Relaxed structures: FeNiB2

Films of FeNiB2 with (010) faces were cut to different thicknesses. Each has the bulk's composition, and bare surfaces. Indices refer to the conventional cell of the ordered crystal (Pmn21). The in-plane lattice was held at the bulk's, and all atoms relaxed.

The (010) surface of FeNiB2 (Pmn21), 5.1 Å film, relaxed in LDA (VASP) (doubtful):
8
Lattice="3.903 0 0 0 3.0527 0 0 0 17.2949" pbc="T T F"
Ni 0.499 0 6.692
B 2.436 0 7.268
B 1.502 1.526 7.467
Fe 3.368 1.526 8.264
Fe 1.417 0 9.031
B 3.454 0 9.828
B 0.485 1.526 10.027
Ni 2.45 1.526 10.603

The (010) surface of FeNiB2 (Pmn21), 10.1 Å film, relaxed in LDA (VASP) (doubtful):
16
Lattice="3.903 0 0 0 3.0527 0 0 0 22.3478" pbc="T T F"
Ni 0.514 0 6.687
B 2.456 0 7.269
B 1.527 1.526 7.474
Fe 3.382 1.526 8.271
Fe 1.43 0 9.015
B 3.405 0 9.685
B 0.475 1.526 10.029
Ni 2.424 1.526 10.791
Ni 0.472 0 11.556
B 2.427 0 12.319
B 1.453 1.526 12.663
Fe 3.382 1.526 13.332
Fe 1.43 0 14.077
B 3.478 0 14.874
B 0.504 1.526 15.079
Ni 2.465 1.526 15.66

The (010) surface of FeNiB2 (Pmn21), 15.2 Å film, relaxed in LDA (VASP) (doubtful):
24
Lattice="3.903 0 0 0 3.0527 0 0 0 27.4007" pbc="T T F"
Ni 0.519 0 6.688
B 2.46 0 7.269
B 1.532 1.526 7.474
Fe 3.387 1.526 8.273
Fe 1.439 0 9.019
B 3.413 0 9.683
B 0.484 1.526 10.027
Ni 2.432 1.526 10.796
Ni 0.475 0 11.558
B 2.431 0 12.314
B 1.463 1.526 12.666
Fe 3.384 1.526 13.344
Fe 1.433 0 14.057
B 3.414 0 14.734
B 0.48 1.526 15.087
Ni 2.427 1.526 15.843
Ni 0.48 0 16.604
B 2.435 0 17.373
B 1.462 1.526 17.717
Fe 3.39 1.526 18.382
Fe 1.435 0 19.128
B 3.483 0 19.926
B 0.509 1.526 20.131
Ni 2.47 1.526 20.713
